Crystal record: LuNbP2I2 (Pm)

LuNbP2I2 was modelled from LuNbP2Br2 (Pm; itself made from HfS2 by substitution) by replacing Br by I.

Method
Structure relaxed by PBE+D3(BJ) in the program VASP. Also run on that structure: the hybrid HSE06@PBE (GPAW). Relaxed separately: the machine-learned potential MACE-MPA-0+D3(BJ).

Computing times, on virtual CPUs of a shared server
Method | k-points | One run
PBE+D3(BJ) (VASP) | 4×7×4 | not given
MS2 (GPAW) | 4×7×4 | 8.2 min on 4 CPUs
HSE06@PBE (GPAW) | 2×4×2 | 92 s on 2 CPUs
G0W0@PBE (ABINIT) | 2×3×2 | not given
MACE-MPA-0+D3(BJ) | n/a | under 1 s on 1 CPU
One run is the wall time to compute the 6-atom cell from scratch, at fixed geometry with those k-points, plus any analysis of its bands, orbitals and charges, which differs between methods.

Spin-orbit coupling is left out of the properties listed below, though the crystal holds I. The formation energy's elemental references include the I2 molecule and orthorhombic P. In PBE+D3(BJ), the conduction edge lies off the points of symmetry and was only roughly located, which at times puts the electron mass 10% or more off.

Structure
{"space_group": "Pm (No. 6)", "abc_angstrom": [6.194, 3.81, 6.699], "angles": [90, 90.25, 90], "sites": [["P", "1b", 0.2505, 0.5, 0.1953], ["P", "1a", 0.2323, 0, 0.6413], ["I", "1a", 0.719, 0, 0.3422], ["I", "1b", 0.7099, 0.5, 0.8286], ["Nb", "1b", 0.0535, 0.5, 0.4902], ["Lu", "1a", 0.0348, 0, 0.0024]]}

Properties
Property | Method and value
Band gap (eV) | PBE+D3(BJ) gives 1.04, HSE06@PBE gives 1.83
Formation energy (eV/atom) | PBE+D3(BJ) gives −0.788, MACE-MPA-0+D3(BJ) gives −0.759
Volume per atom (Å³) | PBE+D3(BJ) gives 26.35, MACE-MPA-0+D3(BJ) gives 27.98
Bulk modulus (GPa) | PBE+D3(BJ) gives 30, MACE-MPA-0+D3(BJ) gives 20
Harmonic-mean electron mass (m_e) | PBE+D3(BJ) gives 0.930

In PBE+D3(BJ) the gap is indirect; the valence edge is mainly I p and P p; the conduction edge is mainly Nb d. In GPAW, PBE+D3(BJ) gives a harmonic-mean electron mass of 1.676 m_e.

Stability
At 0 K, PBE+D3(BJ) finds no imaginary vibration at the zone centre.